Relaxed structures: SiSe2

In SiSe2, one Si atom in 12 was replaced by V or Cu. All runs used one cell of 36 atoms, in which the atoms and the lattice relaxed.

V substituting for Si in SiSe2 (Ibam), 1 in 12, spin-polarized, relaxed in r2SCAN+D3(BJ) (our DFT code):
36
Lattice="-2.9023 -4.9668 -8.7362 2.9023 4.9668 -8.7362 5.8046 -9.933 0" pbc="T T T"
Si 2.902 -4.967 -16.018
Si 0 0 -15.993
Se 4.168 -6.18 -14.562
Se 1.636 -3.753 -14.562
Si 2.902 -4.967 -13.104
V 0 0 -13.106
Se 4.506 -8.681 -11.618
Se 1.634 -6.177 -11.648
Se 7.443 -6.176 -11.641
Se -1.638 -3.757 -11.641
Se 4.17 -3.756 -11.648
Se 1.298 -1.252 -11.618
Si 2.902 -4.967 -10.187
Si 0 0 -10.218
Se 4.543 -11.153 -8.754
Se 1.261 1.22 -8.754
Se 1.269 -8.72 -8.736
Se -1.638 -6.185 -8.723
Se 4.169 -6.18 -8.732
Se 1.635 -3.753 -8.732
Se 7.443 -3.748 -8.723
Se 4.535 -1.213 -8.736
Si 2.902 -4.967 -7.28
Si 0 0 -7.298
Se 7.409 -6.218 -5.859
Se -1.604 -3.715 -5.859
Se 4.538 -8.726 -5.83
Se 1.628 -6.172 -5.821
Se 4.177 -3.761 -5.821
Se 1.267 -1.207 -5.83
Si 2.902 -4.967 -4.366
Si 0 0 -4.368
Se 4.177 -6.173 -2.91
Se 1.628 -3.76 -2.91
Si 2.902 -4.967 -1.453
Si 0 0 -1.441

V substituting for Si in SiSe2 (Ibam), 1 in 12, spin-polarized, relaxed in rVV10 (our DFT code):
36
Lattice="-2.8958 -4.9097 -8.8761 2.8958 4.9097 -8.8761 5.8007 -9.8242 0" pbc="T T T"
Si 2.9 -4.912 -16.283
Si 0 0 -16.233
Se 4.198 -6.138 -14.804
Se 1.603 -3.686 -14.804
Si 2.9 -4.912 -13.322
V 0 0 -13.31
Se 4.471 -8.561 -11.815
Se 1.605 -6.139 -11.842
Se 7.406 -6.141 -11.816
Se -1.605 -3.683 -11.816
Se 4.196 -3.685 -11.842
Se 1.329 -1.263 -11.815
Si 2.9 -4.912 -10.355
Si 0 0 -10.387
Se 4.513 -11.063 -8.895
Se 1.304 -8.594 -8.883
Se 4.197 -6.141 -8.877
Se 1.604 -3.683 -8.877
Se 4.497 -1.23 -8.883
Se 1.288 1.239 -8.895
Se -1.601 -6.144 -8.85
Se 7.402 -3.68 -8.85
Si 2.9 -4.912 -7.403
Si 0 0 -7.415
Se 4.502 -8.607 -5.919
Se 7.37 -6.18 -5.932
Se 1.592 -6.129 -5.92
Se 4.209 -3.695 -5.92
Se -1.569 -3.644 -5.932
Se 1.298 -1.218 -5.919
Si 2.9 -4.912 -4.441
Si 0 0 -4.43
Se 4.208 -6.131 -2.962
Se 1.593 -3.693 -2.962
Si 2.9 -4.912 -1.483
Si 0 0 -1.45

V substituting for Si in SiSe2 (Ibam), 1 in 12, spin-polarized, relaxed in HSE06+D3 (VASP):
36
Lattice="-2.944 -5.2579 -8.7722 2.944 5.2579 -8.7722 5.8524 -10.4943 0" pbc="T T T"
Si 2.926 -5.247 -16.076
Si 0 0 -16.068
Se 4.164 -6.472 -14.613
Se 1.689 -4.022 -14.613
V 0 0 -13.166
Si 2.926 -5.247 -13.15
Se 4.574 -9.24 -11.673
Se 1.682 -6.466 -11.688
Se 4.17 -4.029 -11.688
Se 1.278 -1.255 -11.673
Si 0 0 -10.264
Si 2.926 -5.247 -10.223
Se 4.616 -11.723 -8.796
Se 1.227 -9.285 -8.764
Se -1.707 -6.486 -8.766
Se 4.163 -6.475 -8.763
Se 1.69 -4.019 -8.763
Se 7.559 -4.009 -8.766
Se 4.625 -1.209 -8.764
Se 1.236 1.229 -8.796
Si 2.926 -5.247 -7.304
Si 0 0 -7.333
Se 4.613 -9.275 -5.862
Se 7.52 -6.493 -5.889
Se -1.668 -4.001 -5.889
Se 1.239 -1.219 -5.862
Se 1.679 -6.463 -5.84
Se 4.174 -4.031 -5.84
Si 2.926 -5.247 -4.378
Si 0 0 -4.394
Se 4.612 -11.712 -2.925
Se 4.167 -6.469 -2.915
Se 1.685 -4.025 -2.915
Se 1.24 1.218 -2.925
Si 2.926 -5.247 -1.452
Si 0 0 -1.456

Cu substituting for Si in SiSe2 (Ibam), 1 in 12, spin-polarized, relaxed in r2SCAN+D3(BJ) (our DFT code):
36
Lattice="-2.959 -4.728 -8.8584 2.959 4.728 -8.8584 5.9448 -9.474 0" pbc="T T T"
Si 2.972 -4.737 -16.288
Si 0 0 -16.305
Se 4.292 -5.884 -14.815
Se 1.653 -3.59 -14.815
Si 2.972 -4.737 -13.349
Cu 0 0 -13.228
Se 1.777 -6.003 -11.866
Se 4.168 -3.471 -11.866
Se 7.571 -5.903 -11.793
Se -1.626 -3.571 -11.793
Se 4.587 -8.453 -11.642
Se 1.358 -1.021 -11.642
Si 2.972 -4.737 -10.381
Si 0 0 -10.166
Se 1.29 -8.28 -8.909
Se -1.735 -5.99 -8.908
Se 4.295 -5.877 -8.914
Se 1.649 -3.597 -8.914
Se 7.68 -3.484 -8.908
Se 4.655 -1.194 -8.909
Se 4.687 -10.707 -8.703
Se 1.258 1.233 -8.703
Si 2.972 -4.737 -7.44
Si 0 0 -7.277
Se 1.711 -5.938 -5.963
Se 7.533 -5.737 -5.96
Se -1.588 -3.737 -5.96
Se 4.234 -3.536 -5.963
Se 4.717 -8.217 -5.82
Se 1.228 -1.257 -5.82
Si 2.972 -4.737 -4.483
Si 0 0 -4.369
Se 4.27 -5.9 -3.006
Se 1.675 -3.574 -3.006
Si 2.972 -4.737 -1.528
Si 0 0 -1.489

Cu substituting for Si in SiSe2 (Ibam), 1 in 12, spin-polarized, relaxed in rVV10 (our DFT code):
36
Lattice="-2.9072 -4.7557 -8.9938 2.9072 4.7557 -8.9938 5.8423 -9.5304 0" pbc="T T T"
Si 2.921 -4.765 -16.566
Si 0 0 -16.506
Se 4.268 -5.933 -15.07
Se 1.574 -3.598 -15.07
Si 2.921 -4.765 -13.582
Cu 0 0 -13.4
Se 1.701 -6.051 -12.077
Se 4.141 -3.479 -12.077
Se 7.393 -5.954 -11.943
Se -1.551 -3.577 -11.943
Se 4.469 -8.444 -11.79
Se 1.374 -1.087 -11.79
Si 2.921 -4.765 -10.565
Si 0 0 -10.317
Se 1.319 -8.317 -9.073
Se 4.264 -5.934 -9.079
Se 1.579 -3.596 -9.079
Se 4.524 -1.213 -9.073
Se -1.647 -6.025 -9.01
Se 7.49 -3.505 -9.01
Se 4.553 -10.778 -8.817
Se 1.29 1.247 -8.817
Si 2.921 -4.765 -7.583
Si 0 0 -7.375
Se 1.632 -5.985 -6.081
Se 4.21 -3.545 -6.081
Se 7.371 -5.838 -6.023
Se -1.529 -3.692 -6.023
Se 4.605 -8.241 -5.883
Se 1.237 -1.29 -5.883
Si 2.921 -4.765 -4.578
Si 0 0 -4.406
Se 4.247 -5.946 -3.078
Se 1.595 -3.585 -3.078
Si 2.921 -4.765 -1.577
Si 0 0 -1.475

Cu substituting for Si in SiSe2 (Ibam), 1 in 12, spin-polarized, relaxed in HSE06+D3 (VASP):
36
Lattice="-3.0179 -4.9948 -8.9404 3.0179 4.9948 -8.9404 5.9799 -9.9564 0" pbc="T T T"
Si 0 0 -16.54
Si 2.99 -4.978 -16.433
Se 4.601 -10.835 -15.005
Se 1.379 0.879 -15.005
Se 4.277 -6.136 -14.946
Se 1.702 -3.82 -14.946
Si 2.99 -4.978 -13.463
Cu 0 0 -13.362
Se 1.829 -6.257 -11.968
Se 4.151 -3.699 -11.968
Se 7.668 -6.11 -11.925
Se -1.688 -3.847 -11.925
Se 4.649 -9.008 -11.718
Se 1.331 -0.948 -11.718
Si 2.99 -4.978 -10.474
Si 0 0 -10.18
Se 1.216 -8.776 -8.986
Se -1.87 -6.315 -9.045
Se 4.287 -6.123 -8.991
Se 1.693 -3.833 -8.991
Se 7.85 -3.641 -9.045
Se 4.764 -1.181 -8.986
Se 4.761 -11.217 -8.739
Se 1.219 1.26 -8.739
Si 2.99 -4.978 -7.502
Si 0 0 -7.305
Se 1.762 -6.192 -6.012
Se 4.218 -3.764 -6.012
Se 4.762 -8.695 -5.861
Se 1.217 -1.262 -5.861
Si 2.99 -4.978 -4.519
Si 0 0 -4.419
Se 4.256 -6.152 -3.029
Se 1.724 -3.804 -3.029
Si 2.99 -4.978 -1.538
Si 0 0 -1.547
